Computed properties of Sn4Ge2SeS5 (Cm)

This crystal was modelled from Sn2GeSe3 (P3m1) by replacing 83.3% of the Se by S in an ordered pattern.

We optimised the atoms and lattice with plane-wave PBEsol in our DFT code, keeping the symmetry.

Computing times, on virtual CPUs of a shared AMD EPYC server
Method | k-points | One run
PBEsol (our DFT code) | 6×6×6 | 2.3 min on 1 CPU
HSE06 (VASP) | 4×4×4 | not given
One run is the wall time to compute the 12-atom cell from scratch, at fixed geometry with those k-points, plus any analysis of its bands, orbitals and charges, which differs between methods.

The formation energy's elemental references include the S8 molecule.

data_Sn4Ge2SeS5
_symmetry_space_group_name_H-M 'Cm'
_symmetry_Int_Tables_number 8
_cell_length_a 20.796
_cell_length_b 3.985
_cell_length_c 6.962
_cell_angle_alpha 90
_cell_angle_beta 109.48
_cell_angle_gamma 90
loop_
_atom_site_label
_atom_site_fract_x
_atom_site_fract_y
_atom_site_fract_z
Ge1 0.6597 0 0.3201
Ge2 0.1567 0 0.7935
S1 0.7351 0 0.7396
S2 0.2335 0 0.2525
S3 0.0835 0 0.4293
Se1 0.5815 0 0.9208
S4 0.9088 0 0.5846
S5 0.4035 0 0.0841
Sn1 0.9894 0 0.9844
Sn2 0.4927 0 0.4826
Sn3 0.3191 0 0.6447
Sn4 0.8172 0 0.1446

The polar vibrations of monochalcogenides of Ge, Sn or Pb are sensitive to the pseudopotential, the basis and, with a narrow gap or none, the k-mesh. Under one functional, two programs can differ on them by tens of cm⁻¹, and even on whether the cell is stable, so a difference between methods needn't come from the functional. At 0 K, PBEsol finds a vibration that is very soft or unstable.

Method | Formation energy (eV/atom) | Volume per atom (Å³)
PBEsol | −0.393 | 22.66

r2SCAN in our DFT code has no result, as its relaxation didn't settle in 14 steps. The hybrid HSE03 in our DFT code has no result, as its relaxation didn't settle in 14 steps.